Relaxed structures: HfRhNiSn

Films of HfRhNiSn with (110) faces were cut to different thicknesses. Each has the bulk's composition, and bare surfaces. The in-plane lattice was held at the bulk's, and all atoms relaxed.

HfRhNiSn (F-43m), relaxed in r2SCAN+rVV10:
{"group": "F-43m", "cell": {"a": 6.338}, "sites": [["Hf", "4a", 0, 0, 0], ["Ni", "4c", 0.25, 0.25, 0.25], ["Rh", "4d", 0.25, 0.25, 0.75], ["Sn", "4b", 0, 0, 0.5]]}

The (110) surface of HfRhNiSn (F-43m), 4.5 Å film, relaxed in r2SCAN:
8
Lattice="6.3601 0 0 0 4.4972 0 0 0 15.2381" pbc="T T F"
Sn 6.342 2.249 6.325
Rh 1.572 0 6.647
Hf 3.209 2.249 6.578
Ni 4.778 0 6.718
Ni 1.598 2.249 8.52
Rh 4.752 2.249 8.591
Hf 0.029 0 8.66
Sn 3.162 0 8.913

The (110) surface of HfRhNiSn (F-43m), 4.5 Å film, relaxed in PBEsol:
8
Lattice="6.3302 0 0 0 4.4761 0 0 0 15.2381" pbc="T T F"
Sn 6.315 2.238 6.328
Hf 3.19 2.238 6.572
Rh 1.566 0 6.657
Ni 4.755 0 6.725
Ni 1.59 2.238 8.513
Rh 4.731 2.238 8.581
Hf 0.025 0 8.666
Sn 3.15 0 8.91

The (110) surface of HfRhNiSn (F-43m), 4.5 Å film, relaxed in r2SCAN+rVV10:
8
Lattice="6.3381 0 0 0 4.4817 0 0 0 15.2381" pbc="T T F"
Sn 6.319 2.241 6.326
Hf 3.196 2.241 6.566
Rh 1.564 0 6.652
Ni 4.766 0 6.721
Ni 1.597 2.241 8.517
Rh 4.733 2.241 8.587
Hf 0.027 0 8.672
Sn 3.15 0 8.913

The (110) surface of HfRhNiSn (F-43m), 6.7 Å film, relaxed in r2SCAN:
12
Lattice="6.3601 0 0 0 4.4972 0 0 0 17.4761" pbc="T T F"
Sn 6.331 2.249 6.36
Hf 3.171 2.249 6.522
Rh 1.589 0 6.602
Ni 4.792 0 6.683
Hf 0.039 0 8.738
Sn 3.169 0 8.738
Ni 1.674 2.249 8.738
Rh 4.693 2.249 8.738
Ni 4.792 0 10.793
Rh 1.589 0 10.874
Hf 3.171 2.249 10.954
Sn 6.331 2.249 11.116

The (110) surface of HfRhNiSn (F-43m), 6.7 Å film, relaxed in PBEsol:
12
Lattice="6.3302 0 0 0 4.4761 0 0 0 17.4761" pbc="T T F"
Sn 6.304 2.238 6.377
Hf 3.156 2.238 6.527
Rh 1.58 0 6.609
Ni 4.771 0 6.688
Hf 0.037 0 8.738
Sn 3.154 0 8.738
Ni 1.664 2.238 8.738
Rh 4.67 2.238 8.738
Ni 4.771 0 10.789
Rh 1.58 0 10.867
Hf 3.156 2.238 10.949
Sn 6.304 2.238 11.1

The (110) surface of HfRhNiSn (F-43m), 6.7 Å film, relaxed in r2SCAN+rVV10:
12
Lattice="6.3381 0 0 0 4.4817 0 0 0 17.4761" pbc="T T F"
Sn 6.309 2.241 6.365
Hf 3.161 2.241 6.521
Rh 1.583 0 6.605
Ni 4.776 0 6.687
Hf 0.039 0 8.738
Sn 3.157 0 8.738
Ni 1.664 2.241 8.738
Rh 4.681 2.241 8.738
Ni 4.776 0 10.789
Rh 1.583 0 10.871
Hf 3.161 2.241 10.955
Sn 6.309 2.241 11.111

The (110) surface of HfRhNiSn (F-43m), 9.0 Å film, relaxed in r2SCAN:
16
Lattice="6.3601 0 0 0 4.4972 0 0 0 19.7142" pbc="T T F"
Sn 6.341 2.249 6.348
Hf 3.165 2.249 6.481
Rh 1.582 0 6.626
Ni 4.776 0 6.7
Ni 1.674 2.249 8.609
Hf 0.02 0 8.724
Rh 4.709 2.249 8.667
Sn 3.173 0 8.792
Sn 6.353 2.249 10.922
Rh 1.529 0 11.047
Hf 3.2 2.249 10.99
Ni 4.854 0 11.106
Ni 1.596 2.249 13.014
Rh 4.762 2.249 13.088
Hf 6.345 0 13.233
Sn 3.161 0 13.366

The (110) surface of HfRhNiSn (F-43m), 9.0 Å film, relaxed in PBEsol:
16
Lattice="6.3302 0 0 0 4.4761 0 0 0 19.7142" pbc="T T F"
Sn 6.315 2.238 6.363
Hf 3.151 2.238 6.488
Rh 1.577 0 6.642
Ni 4.752 0 6.715
Ni 1.659 2.238 8.608
Hf 0.019 0 8.731
Rh 4.689 2.238 8.663
Sn 3.158 0 8.807
Sn 6.323 2.238 10.907
Hf 3.184 2.238 10.983
Rh 1.524 0 11.051
Ni 4.825 0 11.106
Ni 1.587 2.238 12.999
Rh 4.742 2.238 13.073
Hf 6.316 0 13.226
Sn 3.15 0 13.351

The (110) surface of HfRhNiSn (F-43m), 9.0 Å film, relaxed in r2SCAN+rVV10:
16
Lattice="6.3381 0 0 0 4.4817 0 0 0 19.7142" pbc="T T F"
Sn 6.318 2.241 6.356
Hf 3.155 2.241 6.483
Rh 1.576 0 6.633
Ni 4.761 0 6.707
Ni 1.664 2.241 8.617
Hf 0.02 0 8.73
Rh 4.696 2.241 8.67
Sn 3.162 0 8.796
Sn 6.331 2.241 10.919
Rh 1.527 0 11.044
Hf 3.189 2.241 10.984
Ni 4.833 0 11.097
Ni 1.592 2.241 13.007
Rh 4.745 2.241 13.081
Hf 6.324 0 13.231
Sn 3.149 0 13.358
